Zr6ScGa2O3 (C2/m)

This crystal was built from Zr2GaN (R-3m) by replacing 33.3% of the Ga by Al in an ordered pattern, then replacing Al by Sc, then replacing N by O.

r2SCAN: meta-GGA DFT, gave the structure
HISS: hybrid DFT, relaxed for itself
PBEsol: plane-wave DFT, relaxed for itself
MACE-MPA-0: machine-learned potential, relaxed for itself

Computing times, on virtual CPUs of a shared AMD EPYC server
Method | k-points | One run
r2SCAN | 6×6×4 | 93 s on 1 CPU
PBEsol | 6×6×4 | 53 s on 1 CPU
r2SCAN+D3(BJ)-ATM | 6×6×4 | 56 s on 1 CPU
HISS | 6×6×4 | 67 s on 6 CPUs
MACE-MPA-0 | n/a | under 1 s on 1 CPU
One run is the wall time to compute the 12-atom cell from scratch, at fixed geometry with those k-points, plus any analysis of its bands, orbitals and charges, which differs between methods.

HISS tends to make a metal's bands too wide and its moments too large, so a GGA is often nearer to measurement. HISS is a doubly range-separated hybrid on PBE, with exact exchange only at middle range. The density of states is a broadened average over interpolated bands, and can be 20% or more from the value at the Fermi level itself.

Property | r2SCAN | HISS | PBEsol | MACE-MPA-0
Formation energy (eV/atom) | −1.458 | n/a | −1.428 | −1.381
Volume per atom (Å³) | 16.71 | 16.71 | 16.24 | 16.76
Bulk modulus (GPa) | n/a | n/a | 122 | 132
Density of states within 0.4 eV of E_F (states/eV per atom) | 0.64 | 0.39 | 0.72 | n/a
Shear modulus (GPa) | n/a | n/a | 49 | 36
Debye temperature from elasticity (K) | n/a | n/a | 357 | 311
Highest phonon at Γ (cm⁻¹) | 462 | n/a | 481 | 390

It has no band gap in r2SCAN, and the states at the Fermi level are mainly Zr d. It has none in HISS either.

At 0 K, r2SCAN finds no imaginary vibration at the zone centre.

The crystal is monoclinic (C2/m). Its primitive cell in extended XYZ format, in Å:
12
Lattice="-4.8435 2.892 -0.0912 -0.0828 5.6406 0.0912 -1.8009 -1.0398 -7.4718" pbc="T T T"
O -3.364 3.746 -3.736
O -5.121 6.79 -3.736
O -1.606 0.703 -3.736
Sc 0 0 0
Ga -1.596 2.764 0
Ga -3.33 5.769 0
Zr -3.356 1.799 -2.514
Zr -5.047 4.727 -2.514
Zr -1.924 4.577 -2.229
Zr -4.803 2.916 -5.243
Zr -1.681 2.766 -4.958
Zr -3.371 5.694 -4.958